Relaxed structures: Pt2CuAl6

One point defect at a time was put into Pt2CuAl6: Al-on-Cu antisite; Pt-on-Cu antisite; Al-on-Pt antisite. The perfect cell has 36 atoms. Its lattice was held, and the atoms relaxed.

Pt2CuAl6 (Immm), relaxed in r2SCAN:
{"group": "Immm", "cell": {"a": 4.14, "b": 5.85, "c": 12.432}, "sites": [["Al", "4g", 0, 0.2573, 0], ["Al", "8l", 0, 0.2471, 0.3346], ["Cu", "2c", 0, 0, 0.5], ["Pt", "4i", 0, 0, 0.1653]]}

Pt2CuAl6 (Immm), relaxed in PBEsol:
{"group": "Immm", "cell": {"a": 4.135, "b": 5.841, "c": 12.413}, "sites": [["Al", "4g", 0, 0.2575, 0], ["Al", "8l", 0, 0.2471, 0.3346], ["Cu", "2c", 0, 0, 0.5], ["Pt", "4i", 0, 0, 0.1653]]}

Pt2CuAl6 (Immm), relaxed in r2SCAN+D3(BJ):
{"group": "Immm", "cell": {"a": 4.117, "b": 5.823, "c": 12.373}, "sites": [["Al", "4g", 0, 0.2579, 0], ["Al", "8l", 0, 0.2466, 0.3348], ["Cu", "2c", 0, 0, 0.5], ["Pt", "4i", 0, 0, 0.1653]]}

A neutral Al-on-Cu antisite in Pt2CuAl6 (Immm), 36-atom cell, relaxed in r2SCAN:
{"group": "Fmmm", "cell": {"a": 8.279, "b": 11.7, "c": 24.864}, "sites": [["Al", "4b", 0, 0, 0.5], ["Al", "16m", 0, 0.1226, 0.0836], ["Al", "16m", 0, 0.1283, 0.4129], ["Al", "16m", 0, 0.129, 0.2498], ["Al", "16o", 0.2377, 0.127, 0], ["Al", "32p", 0.2493, 0.1264, 0.1682], ["Cu", "4a", 0, 0, 0], ["Cu", "8f", 0.25, 0.25, 0.25], ["Pt", "8i", 0, 0, 0.1676], ["Pt", "8i", 0, 0, 0.3316], ["Pt", "16j", 0.25, 0.25, 0.0837]]}

A neutral Al-on-Cu antisite in Pt2CuAl6 (Immm), 36-atom cell, relaxed in PBEsol:
{"group": "Fmmm", "cell": {"a": 8.271, "b": 11.681, "c": 24.826}, "sites": [["Al", "4b", 0, 0, 0.5], ["Al", "16m", 0, 0.1225, 0.0837], ["Al", "16m", 0, 0.1282, 0.4128], ["Al", "16m", 0, 0.1292, 0.2498], ["Al", "16o", 0.2374, 0.127, 0], ["Al", "32p", 0.2492, 0.1264, 0.1683], ["Cu", "4a", 0, 0, 0], ["Cu", "8f", 0.25, 0.25, 0.25], ["Pt", "8i", 0, 0, 0.1677], ["Pt", "8i", 0, 0, 0.3315], ["Pt", "16j", 0.25, 0.25, 0.0837]]}

A neutral Al-on-Cu antisite in Pt2CuAl6 (Immm), 36-atom cell, relaxed in r2SCAN+D3(BJ):
{"group": "Fmmm", "cell": {"a": 8.235, "b": 11.646, "c": 24.747}, "sites": [["Al", "4b", 0, 0, 0.5], ["Al", "16m", 0, 0.1224, 0.0835], ["Al", "16m", 0, 0.1279, 0.4131], ["Al", "16m", 0, 0.1293, 0.2498], ["Al", "16o", 0.238, 0.1266, 0], ["Al", "32p", 0.2493, 0.1266, 0.1683], ["Cu", "4a", 0, 0, 0], ["Cu", "8f", 0.25, 0.25, 0.25], ["Pt", "8i", 0, 0, 0.1677], ["Pt", "8i", 0, 0, 0.3315], ["Pt", "16j", 0.25, 0.25, 0.0836]]}

A neutral Pt-on-Cu antisite in Pt2CuAl6 (Immm), 36-atom cell, relaxed in r2SCAN:
{"group": "Fmmm", "cell": {"a": 8.279, "b": 11.7, "c": 24.864}, "sites": [["Al", "16m", 0, 0.1229, 0.083], ["Al", "16m", 0, 0.1248, 0.4162], ["Al", "16m", 0, 0.1292, 0.2499], ["Al", "16o", 0.2461, 0.1234, 0], ["Al", "32p", 0.2495, 0.1264, 0.1678], ["Cu", "4a", 0, 0, 0], ["Cu", "8f", 0.25, 0.25, 0.25], ["Pt", "4b", 0, 0, 0.5], ["Pt", "8i", 0, 0, 0.1678], ["Pt", "8i", 0, 0, 0.3323], ["Pt", "16j", 0.25, 0.25, 0.0833]]}

A neutral Pt-on-Cu antisite in Pt2CuAl6 (Immm), 36-atom cell, relaxed in PBEsol:
{"group": "Fmmm", "cell": {"a": 8.271, "b": 11.681, "c": 24.826}, "sites": [["Al", "16m", 0, 0.1229, 0.0829], ["Al", "16m", 0, 0.1248, 0.4162], ["Al", "16m", 0, 0.1293, 0.2499], ["Al", "16o", 0.246, 0.1233, 0], ["Al", "32p", 0.2496, 0.1263, 0.1678], ["Cu", "4a", 0, 0, 0], ["Cu", "8f", 0.25, 0.25, 0.25], ["Pt", "4b", 0, 0, 0.5], ["Pt", "8i", 0, 0, 0.1678], ["Pt", "8i", 0, 0, 0.3322], ["Pt", "16j", 0.25, 0.25, 0.0833]]}

A neutral Pt-on-Cu antisite in Pt2CuAl6 (Immm), 36-atom cell, relaxed in r2SCAN+D3(BJ):
{"group": "Fmmm", "cell": {"a": 8.235, "b": 11.646, "c": 24.747}, "sites": [["Al", "16m", 0, 0.1227, 0.0829], ["Al", "16m", 0, 0.1247, 0.4162], ["Al", "16m", 0, 0.1295, 0.2499], ["Al", "16o", 0.2457, 0.1232, 0], ["Al", "32p", 0.2495, 0.1266, 0.1679], ["Cu", "4a", 0, 0, 0], ["Cu", "8f", 0.25, 0.25, 0.25], ["Pt", "4b", 0, 0, 0.5], ["Pt", "8i", 0, 0, 0.1678], ["Pt", "8i", 0, 0, 0.3322], ["Pt", "16j", 0.25, 0.25, 0.0833]]}

A neutral Al-on-Pt antisite in Pt2CuAl6 (Immm), 36-atom cell, relaxed in r2SCAN:
{"group": "Fmm2", "cell": {"a": 8.279, "b": 11.7, "c": 24.864}, "sites": [["Al", "4a", 0, 0, 0.9172], ["Al", "8c", 0, 0.1229, 0.1668], ["Al", "8c", 0, 0.123, 0.3322], ["Al", "8c", 0, 0.1236, 0.668], ["Al", "8c", 0, 0.1269, 0.8288], ["Al", "8c", 0, 0.127, 0.5009], ["Al", "8c", 0, 0.1341, 0.0019], ["Al", "16e", 0.2416, 0.1304, 0.4179], ["Al", "16e", 0.2486, 0.1217, 0.2497], ["Al", "16e", 0.2495, 0.1268, 0.583], ["Cu", "4a", 0, 0, 0.2497], ["Cu", "4a", 0, 0, 0.7494], ["Cu", "8b", 0.25, 0.25, 0.0004], ["Pt", "4a", 0, 0, 0.0817], ["Pt", "4a", 0, 0, 0.4175], ["Pt", "4a", 0, 0, 0.5834], ["Pt", "8b", 0.25, 0.25, 0.1672], ["Pt", "8b", 0.25, 0.25, 0.3329]]}

A neutral Al-on-Pt antisite in Pt2CuAl6 (Immm), 36-atom cell, relaxed in PBEsol:
{"group": "Fmm2", "cell": {"a": 8.271, "b": 11.681, "c": 24.826}, "sites": [["Al", "4a", 0, 0, 0.9171], ["Al", "8c", 0, 0.1228, 0.3321], ["Al", "8c", 0, 0.1228, 0.1668], ["Al", "8c", 0, 0.1237, 0.6681], ["Al", "8c", 0, 0.1268, 0.8288], ["Al", "8c", 0, 0.127, 0.5009], ["Al", "8c", 0, 0.1343, 0.0018], ["Al", "16e", 0.2416, 0.1304, 0.418], ["Al", "16e", 0.2484, 0.1216, 0.2497], ["Al", "16e", 0.2495, 0.1268, 0.583], ["Cu", "4a", 0, 0, 0.2496], ["Cu", "4a", 0, 0, 0.7494], ["Cu", "8b", 0.25, 0.25, 0.0004], ["Pt", "4a", 0, 0, 0.0816], ["Pt", "4a", 0, 0, 0.4175], ["Pt", "4a", 0, 0, 0.5835], ["Pt", "8b", 0.25, 0.25, 0.1673], ["Pt", "8b", 0.25, 0.25, 0.3329]]}

A neutral Al-on-Pt antisite in Pt2CuAl6 (Immm), 36-atom cell, relaxed in r2SCAN+D3(BJ):
{"group": "Fmm2", "cell": {"a": 8.235, "b": 11.646, "c": 24.747}, "sites": [["Al", "4a", 0, 0, 0.9172], ["Al", "8c", 0, 0.1226, 0.1669], ["Al", "8c", 0, 0.1228, 0.3322], ["Al", "8c", 0, 0.1234, 0.6681], ["Al", "8c", 0, 0.1264, 0.8289], ["Al", "8c", 0, 0.1273, 0.5008], ["Al", "8c", 0, 0.1341, 0.0017], ["Al", "16e", 0.2421, 0.1303, 0.418], ["Al", "16e", 0.2486, 0.1214, 0.2498], ["Al", "16e", 0.2495, 0.127, 0.5829], ["Cu", "4a", 0, 0, 0.2497], ["Cu", "4a", 0, 0, 0.7495], ["Cu", "8b", 0.25, 0.25, 0.0004], ["Pt", "4a", 0, 0, 0.0816], ["Pt", "4a", 0, 0, 0.4175], ["Pt", "4a", 0, 0, 0.5834], ["Pt", "8b", 0.25, 0.25, 0.1673], ["Pt", "8b", 0.25, 0.25, 0.333]]}
